Relaxed structures: MgCdZn2O4

In MgCdZn2O4, every O atom was replaced by S or Te. Each began in the structure of MgCdZn2O4, and the atoms and the lattice relaxed within its symmetry.

MgCdZn2S4 (P3m1), relaxed in PBE (VASP):
{"group": "P3m1", "cell": {"a": 3.974, "c": 13.078}, "sites": [["Cd", "1c", "2/3", "1/3", 0.9913], ["Mg", "1a", 0, 0, 0.259], ["S", "1a", 0, 0, 0.0709], ["S", "1a", 0, 0, 0.5586], ["S", "1c", "2/3", "1/3", 0.3222], ["S", "1c", "2/3", "1/3", 0.7956], ["Zn", "1a", 0, 0, 0.7394], ["Zn", "1c", "2/3", "1/3", 0.5023]]}

MgCdZn2Te4 (P3m1), relaxed in PBE (VASP):
{"group": "P3m1", "cell": {"a": 4.492, "c": 14.856}, "sites": [["Cd", "1c", "2/3", "1/3", 0.9907], ["Mg", "1a", 0, 0, 0.2554], ["Te", "1a", 0, 0, 0.066], ["Te", "1a", 0, 0, 0.5606], ["Te", "1c", "2/3", "1/3", 0.323], ["Te", "1c", "2/3", "1/3", 0.7985], ["Zn", "1a", 0, 0, 0.7417], ["Zn", "1c", "2/3", "1/3", 0.5035]]}
